Relaxed structures: Y2Mo2O7

Biaxial strain was applied to Y2Mo2O7 in the (001) plane. Positive strain is tensile. The atoms and the rest of the lattice relaxed, so that the only stress is the imposed one.

Y2Mo2O7 (Fd-3m), spin-polarized, relaxed in r2SCAN (VASP):
{"group": "Fd-3m", "origin": 2, "cell": {"a": 10.275}, "sites": [["Mo", "16c", 0, 0, 0], ["O", "8b", 0.125, 0.125, 0.625], ["O", "48f", 0.087, 0.375, 0.375], ["Y", "16d", 0, 0, 0.5]]}

Y2Mo2O7 (Fd-3m), -1% biaxial strain in the (001) plane, spin-polarized, relaxed in r2SCAN (VASP):
{"group": "I4_1/amd", "origin": 2, "cell": {"a": 7.193, "c": 10.361}, "sites": [["Mo", "8d", 0, 0, 0.5], ["O", "4a", 0, 0.25, 0.875], ["O", "8e", 0, 0.25, 0.1616], ["O", "16g", 0.2119, 0.0381, 0.375], ["Y", "8c", 0, 0, 0]]}

Y2Mo2O7 (Fd-3m), -1% biaxial strain in the (001) plane, spin-polarized, relaxed in PBEsol (VASP):
{"group": "I4_1/amd", "origin": 2, "cell": {"a": 7.148, "c": 10.3}, "sites": [["Mo", "8d", 0, 0, 0.5], ["O", "4a", 0, 0.25, 0.875], ["O", "8e", 0, 0.25, 0.161], ["O", "16g", 0.2124, 0.0376, 0.375], ["Y", "8c", 0, 0, 0]]}

Y2Mo2O7 (Fd-3m), +1% biaxial strain in the (001) plane, spin-polarized, relaxed in r2SCAN (VASP):
{"group": "I4_1/amd", "origin": 2, "cell": {"a": 7.338, "c": 10.192}, "sites": [["Mo", "8d", 0, 0, 0.5], ["O", "4a", 0, 0.25, 0.875], ["O", "8e", 0, 0.25, 0.1644], ["O", "16g", 0.212, 0.038, 0.375], ["Y", "8c", 0, 0, 0]]}

Y2Mo2O7 (Fd-3m), +1% biaxial strain in the (001) plane, spin-polarized, relaxed in PBEsol (VASP):
{"group": "I4_1/amd", "origin": 2, "cell": {"a": 7.292, "c": 10.125}, "sites": [["Mo", "8d", 0, 0, 0.5], ["O", "4a", 0, 0.25, 0.875], ["O", "8e", 0, 0.25, 0.164], ["O", "16g", 0.2125, 0.0375, 0.375], ["Y", "8c", 0, 0, 0]]}

Y2Mo2O7 (Fd-3m), +2% biaxial strain in the (001) plane, spin-polarized, relaxed in r2SCAN (VASP):
{"group": "I4_1/amd", "origin": 2, "cell": {"a": 7.411, "c": 10.112}, "sites": [["Mo", "8d", 0, 0, 0.5], ["O", "4a", 0, 0.25, 0.875], ["O", "8e", 0, 0.25, 0.1657], ["O", "16g", 0.2119, 0.0381, 0.375], ["Y", "8c", 0, 0, 0]]}

Y2Mo2O7 (Fd-3m), +2% biaxial strain in the (001) plane, spin-polarized, relaxed in PBEsol (VASP):
{"group": "I4_1/amd", "origin": 2, "cell": {"a": 7.364, "c": 10.042}, "sites": [["Mo", "8d", 0, 0, 0.5], ["O", "4a", 0, 0.25, 0.875], ["O", "8e", 0, 0.25, 0.1654], ["O", "16g", 0.2124, 0.0376, 0.375], ["Y", "8c", 0, 0, 0]]}

Y2Mo2O7 (Fd-3m), +2% biaxial strain in the (001) plane, other dimensions held, spin-polarized, relaxed in r2SCAN (VASP):
{"group": "I4_1/amd", "origin": 2, "cell": {"a": 7.411, "c": 10.275}, "sites": [["Mo", "8d", 0, 0, 0.5], ["O", "4a", 0, 0.25, 0.875], ["O", "8e", 0, 0.25, 0.1653], ["O", "16g", 0.211, 0.039, 0.375], ["Y", "8c", 0, 0, 0]]}

Y2Mo2O7 (Fd-3m), +2% biaxial strain in the (001) plane, other dimensions held, spin-polarized, relaxed in PBEsol (VASP):
{"group": "I4_1/amd", "origin": 2, "cell": {"a": 7.364, "c": 10.211}, "sites": [["Mo", "8d", 0, 0, 0.5], ["O", "4a", 0, 0.25, 0.875], ["O", "8e", 0, 0.25, 0.1651], ["O", "16g", 0.2113, 0.0387, 0.375], ["Y", "8c", 0, 0, 0]]}
